LuGa2AlO6 (R-3)

This crystal was built from InGa2AlO6 (R-3; itself made from Al2O3 by substitution) by replacing In by Lu.

Method
Our DFT code relaxed the cell in HSE06, with our DFT code's soft PAW datasets, plane waves to 420 eV, Gaussian smearing of 0.02 eV. A copy was also relaxed with r2SCAN (our DFT code) and the machine-learned potential MACE-MPA-0.

Computing times, on virtual CPUs of a shared AMD EPYC server
Method | k-points | One run
HSE06 (our DFT code) | 6×6×6 | 68 s on 2 CPUs
r2SCAN (our DFT code) | 6×6×6 | 36 s on 1 CPU
TM (VASP) | 6×6×6 | not given
SCAN (GPAW) | 6×6×6 | not given
DSH (our DFT code) | 3×3×3 | 51 s on 1 CPU
MACE-MPA-0 | n/a | under 1 s on 1 CPU
One run is the wall time to compute the 10-atom cell from scratch, at fixed geometry with those k-points, plus any analysis of its bands, orbitals and charges, which differs between methods. One run of DSH (our DFT code) leaves out the run for its permittivity.

Structure
The crystal is trigonal (R-3). Its primitive cell in POSCAR format:
LuGa2AlO6
1.0
-2.6061 -1.5046 -4.5724
0 3.0093 -4.5724
2.6061 -1.5046 -4.5724
O Al Ga Lu
6 1 2 1
Direct
0.6942 0.429 0.1154
0.571 0.8846 0.3058
0.8846 0.3058 0.571
0.1154 0.6942 0.429
0.429 0.1154 0.6942
0.3058 0.571 0.8846
0.5 0.5 0.5
0.7016 0.7016 0.7016
0.2984 0.2984 0.2984
0 0 0

Lu has 6 O at 2.21 Å; Al has 6 O at 1.93 Å; Ga has 6 O at 1.91 to 2.18 Å.

Properties
Property | HSE06 | r2SCAN | MACE-MPA-0
Band gap (eV) | 5.17 | 4.03 | n/a
Formation energy (eV/atom) | −2.551 | −2.699 | −2.652
Volume per atom (Å³) | 10.76 | 10.74 | 10.96
Bulk modulus (GPa) | n/a | n/a | 161
Harmonic-mean electron mass (m_e) | n/a | 0.353 | n/a
Shear modulus (GPa) | n/a | n/a | 86

In HSE06 the gap is indirect. The hybrid DSH in our DFT code disagrees on the band gap, giving 6.67 eV.

Stability
At 0 K, HSE06 finds no imaginary vibration at the zone centre.